Relaxed structures: La2Ni7

Biaxial strain was applied to La2Ni7 in the (0001) plane. Positive strain is tensile. The atoms and the rest of the lattice relaxed, so that the only stress is the imposed one.

La2Ni7 (R-3m), relaxed in PBEsol (VASP):
{"group": "R-3m", "cell": {"a": 4.951, "c": 36.344}, "sites": [["La", "6c", 0, 0, 0.0505], ["La", "6c", 0, 0, 0.1463], ["Ni", "3b", 0, 0, 0.5], ["Ni", "6c", 0, 0, 0.2787], ["Ni", "6c", 0, 0, 0.3875], ["Ni", "9e", 0, 0.5, 0], ["Ni", "18h", 0.0007, 0.5004, 0.1085]]}

La2Ni7 (R-3m), -2% biaxial strain in the (0001) plane, relaxed in PBEsol (VASP):
{"group": "R-3m", "cell": {"a": 4.852, "c": 36.991}, "sites": [["La", "6c", 0, 0, 0.0505], ["La", "6c", 0, 0, 0.1461], ["Ni", "3b", 0, 0, 0.5], ["Ni", "6c", 0, 0, 0.2787], ["Ni", "6c", 0, 0, 0.3875], ["Ni", "9e", 0, 0.5, 0], ["Ni", "18h", 0.0005, 0.5003, 0.1082]]}

La2Ni7 (R-3m), -1% biaxial strain in the (0001) plane, relaxed in PBEsol (VASP):
{"group": "R-3m", "cell": {"a": 4.902, "c": 36.662}, "sites": [["La", "6c", 0, 0, 0.0505], ["La", "6c", 0, 0, 0.1462], ["Ni", "3b", 0, 0, 0.5], ["Ni", "6c", 0, 0, 0.2787], ["Ni", "6c", 0, 0, 0.3875], ["Ni", "9e", 0, 0.5, 0], ["Ni", "18h", 0.0006, 0.5003, 0.1084]]}

La2Ni7 (R-3m), +1% biaxial strain in the (0001) plane, relaxed in PBEsol (VASP):
{"group": "R-3m", "cell": {"a": 5.001, "c": 36.033}, "sites": [["La", "6c", 0, 0, 0.0505], ["La", "6c", 0, 0, 0.1464], ["Ni", "3b", 0, 0, 0.5], ["Ni", "6c", 0, 0, 0.2787], ["Ni", "6c", 0, 0, 0.3875], ["Ni", "9e", 0, 0.5, 0], ["Ni", "18h", 0.0008, 0.5004, 0.1086]]}

La2Ni7 (R-3m), +2% biaxial strain in the (0001) plane, relaxed in PBEsol (VASP):
{"group": "R-3m", "cell": {"a": 5.05, "c": 35.726}, "sites": [["La", "6c", 0, 0, 0.0505], ["La", "6c", 0, 0, 0.1466], ["Ni", "3b", 0, 0, 0.5], ["Ni", "6c", 0, 0, 0.2787], ["Ni", "6c", 0, 0, 0.3875], ["Ni", "9e", 0, 0.5, 0], ["Ni", "18h", 0.0009, 0.5004, 0.1087]]}

La2Ni7 (R-3m), +2% biaxial strain in the (0001) plane, other dimensions held, relaxed in PBEsol (VASP):
{"group": "R-3m", "cell": {"a": 5.05, "c": 36.344}, "sites": [["La", "6c", 0, 0, 0.0504], ["La", "6c", 0, 0, 0.1463], ["Ni", "3b", 0, 0, 0.5], ["Ni", "6c", 0, 0, 0.2787], ["Ni", "6c", 0, 0, 0.3874], ["Ni", "9e", 0, 0.5, 0], ["Ni", "18h", 0.0012, 0.5006, 0.1083]]}
